Relaxed structures: HgZn4S5

One point defect at a time was put into HgZn4S5: Hg vacancy; Zn interstitial. The perfect cell has 40 atoms. Its lattice was held, and the atoms relaxed.

HgZn4S5 (I-4), relaxed in r2SCAN:
{"group": "I-4", "cell": {"a": 8.67, "c": 5.501}, "sites": [["Hg", "2a", 0, 0, 0], ["S", "2c", 0, 0.5, 0.25], ["S", "8g", 0.1082, 0.7875, 0.729], ["Zn", "8g", 0.0991, 0.3045, 0.5002]]}

HgZn4S5 (I-4), relaxed in r2SCAN+D4:
{"group": "I-4", "cell": {"a": 8.637, "c": 5.481}, "sites": [["Hg", "2a", 0, 0, 0], ["S", "2c", 0, 0.5, 0.25], ["S", "8g", 0.1082, 0.7874, 0.7288], ["Zn", "8g", 0.0991, 0.3046, 0.5001]]}

A neutral Hg vacancy in HgZn4S5 (I-4), 40-atom cell, spin-polarized, relaxed in r2SCAN:
{"group": "I-4", "cell": {"a": 12.262, "c": 11.002}, "sites": [["Hg", "2b", 0, 0, 0.5], ["Hg", "2c", 0, 0.5, 0.25], ["Hg", "2d", 0, 0.5, 0.75], ["S", "8g", 0.0494, 0.8487, 0.8716], ["S", "8g", 0.0514, 0.34, 0.1139], ["S", "8g", 0.052, 0.8393, 0.3642], ["S", "8g", 0.0542, 0.339, 0.6163], ["S", "8g", 0.249, 0.7507, 0.6258], ["Zn", "8g", 0.099, 0.1989, 0.7551], ["Zn", "8g", 0.1018, 0.7012, 0.5006], ["Zn", "8g", 0.1021, 0.7081, 0.9966], ["Zn", "8g", 0.1033, 0.1969, 0.2452]]}

A neutral Hg vacancy in HgZn4S5 (I-4), 40-atom cell, spin-polarized, relaxed in PBEsol:
{"group": "I-4", "cell": {"a": 12.182, "c": 10.925}, "sites": [["Hg", "2b", 0, 0, 0.5], ["Hg", "2c", 0, 0.5, 0.25], ["Hg", "2d", 0, 0.5, 0.75], ["S", "8g", 0.0486, 0.8515, 0.8743], ["S", "8g", 0.0513, 0.3402, 0.1144], ["S", "8g", 0.052, 0.8397, 0.3641], ["S", "8g", 0.0543, 0.3393, 0.6165], ["S", "8g", 0.249, 0.7506, 0.626], ["Zn", "8g", 0.0978, 0.199, 0.7557], ["Zn", "8g", 0.1017, 0.7013, 0.5005], ["Zn", "8g", 0.1021, 0.7085, 0.9961], ["Zn", "8g", 0.1039, 0.1961, 0.2449]]}

A neutral Hg vacancy in HgZn4S5 (I-4), 40-atom cell, spin-polarized, relaxed in r2SCAN+D4:
{"group": "I-4", "cell": {"a": 12.215, "c": 10.962}, "sites": [["Hg", "2b", 0, 0, 0.5], ["Hg", "2c", 0, 0.5, 0.25], ["Hg", "2d", 0, 0.5, 0.75], ["S", "8g", 0.0488, 0.8504, 0.8731], ["S", "8g", 0.0513, 0.3401, 0.1136], ["S", "8g", 0.052, 0.8392, 0.3641], ["S", "8g", 0.0546, 0.3388, 0.6165], ["S", "8g", 0.2488, 0.7509, 0.6261], ["Zn", "8g", 0.0987, 0.1987, 0.7557], ["Zn", "8g", 0.1015, 0.7013, 0.5008], ["Zn", "8g", 0.1023, 0.7086, 0.9965], ["Zn", "8g", 0.1033, 0.1965, 0.2447]]}

A neutral Zn interstitial in HgZn4S5 (I-4), 40-atom cell, relaxed in r2SCAN:
41
Lattice="0 -8.6703 5.5011 -8.6703 0 5.5011 -8.6703 0 -5.5011" pbc="T T T"
Zn -7.859 -2.589 -2.79
Zn -11.341 -1.065 -2.728
S -9.627 -1.91 -1.427
S -13.015 -0.117 -1.425
S -6.214 -3.388 -1.34
Zn -7.113 -5.214 -0.174
Zn -5.267 -1.59 -0.19
Hg -8.667 -8.663 0
Zn -13.919 -1.594 0.147
Zn -10.257 -3.479 0.161
S -5.329 -6.266 0.929
S -3.379 -2.402 0.942
S -12.065 -2.475 1.276
S -6.804 -0.952 1.424
S -8.518 -4.33 1.476
Zn -4.378 -4.323 1.493
S -10.481 -7.905 1.636
S -15.528 -0.779 1.623
Zn -9.489 -6.077 2.714
Hg -13.011 -4.333 2.724
Zn -11.333 -0.805 2.725
Zn -6.014 -7.608 2.763
Zn -7.716 -2.602 2.791
S -16.407 -6.914 3.896
Hg -4.251 -4.411 3.881
S -9.603 -1.757 3.913
S -4.331 -8.542 4.071
S -7.721 -6.763 4.072
S -11.137 -5.277 4.163
S -6.583 -3.157 4.68
S -1.986 -5.554 4.756
Zn -12.093 -7.063 5.318
Zn -10.258 -3.45 5.338
Hg -8.683 -8.664 5.477
Zn -7.078 -5.173 5.637
Zn -3.419 -7.09 5.661
S -5.274 -6.188 6.768
S -10.555 -7.703 6.932
S -8.818 -4.327 6.96
Zn -6.002 -7.861 8.216
Zn -9.622 -6.053 8.282

A neutral Zn interstitial in HgZn4S5 (I-4), 40-atom cell, relaxed in PBEsol:
41
Lattice="0 -8.6137 5.4626 -8.6137 0 5.4626 -8.6137 0 -5.4626" pbc="T T T"
Zn -7.803 -2.57 -2.781
Zn -11.269 -1.058 -2.705
S -9.558 -1.892 -1.421
S -12.929 -0.107 -1.415
S -6.174 -3.368 -1.337
S -10.537 -5.544 -0.717
Zn -7.071 -5.174 -0.171
Zn -5.237 -1.589 -0.186
Hg -8.614 -8.601 -0.002
Zn -13.821 -1.581 0.139
Zn -10.199 -3.449 0.15
S -5.302 -6.218 0.937
S -3.36 -2.387 0.946
S -11.988 -2.46 1.269
S -6.767 -0.936 1.407
S -8.473 -4.298 1.462
Zn -4.342 -4.299 1.535
S -10.42 -7.857 1.612
S -15.428 -0.772 1.596
Zn -5.981 -7.561 2.745
Zn -9.438 -6.039 2.682
Hg -12.929 -4.304 2.706
Zn -11.255 -0.802 2.71
Zn -7.663 -2.583 2.759
S -16.304 -6.868 3.869
Hg -4.185 -4.394 3.926
S -9.532 -1.745 3.891
S -4.308 -8.495 4.039
S -7.685 -6.725 4.039
S -11.071 -5.239 4.127
S -6.533 -3.139 4.634
Zn -12.021 -7.004 5.287
Zn -10.198 -3.429 5.301
Hg -8.632 -8.607 5.435
Zn -3.41 -7.044 5.609
Zn -7.029 -5.146 5.584
S -5.242 -6.141 6.718
S -10.485 -7.657 6.878
S -8.753 -4.296 6.899
Zn -5.964 -7.806 8.159
Zn -9.56 -6.01 8.207

A neutral Zn interstitial in HgZn4S5 (I-4), 40-atom cell, relaxed in r2SCAN+D4:
41
Lattice="0 -8.637 5.4808 -8.637 0 5.4808 -8.637 0 -5.4808" pbc="T T T"
Zn -7.829 -2.576 -2.782
Zn -11.3 -1.073 -2.719
S -9.59 -1.904 -1.42
S -12.965 -0.122 -1.423
S -6.192 -3.375 -1.335
Zn -7.09 -5.196 -0.177
Zn -5.247 -1.582 -0.194
Hg -8.632 -8.631 0
Zn -10.215 -3.463 0.166
Zn -13.864 -1.582 0.154
S -5.31 -6.248 0.917
S -3.362 -2.391 0.932
S -12.017 -2.464 1.273
S -6.775 -0.951 1.418
S -8.481 -4.315 1.472
Zn -4.359 -4.31 1.481
S -10.441 -7.879 1.634
S -15.467 -0.77 1.623
Zn -9.451 -6.056 2.7
Hg -12.96 -4.316 2.716
Zn -11.289 -0.801 2.716
Zn -5.985 -7.567 2.753
Zn -7.677 -2.594 2.781
S -16.349 -6.888 3.876
Hg -4.25 -4.393 3.867
S -9.561 -1.749 3.894
S -4.312 -8.505 4.055
S -7.69 -6.735 4.059
S -11.091 -5.257 4.146
S -1.987 -5.528 4.739
S -6.561 -3.142 4.675
Zn -12.044 -7.039 5.292
Zn -10.213 -3.436 5.314
Hg -8.649 -8.631 5.456
Zn -3.405 -7.066 5.645
Zn -7.053 -5.156 5.625
S -5.255 -6.165 6.745
S -10.516 -7.673 6.905
S -8.788 -4.309 6.937
Zn -5.979 -7.832 8.187
Zn -9.595 -6.028 8.252
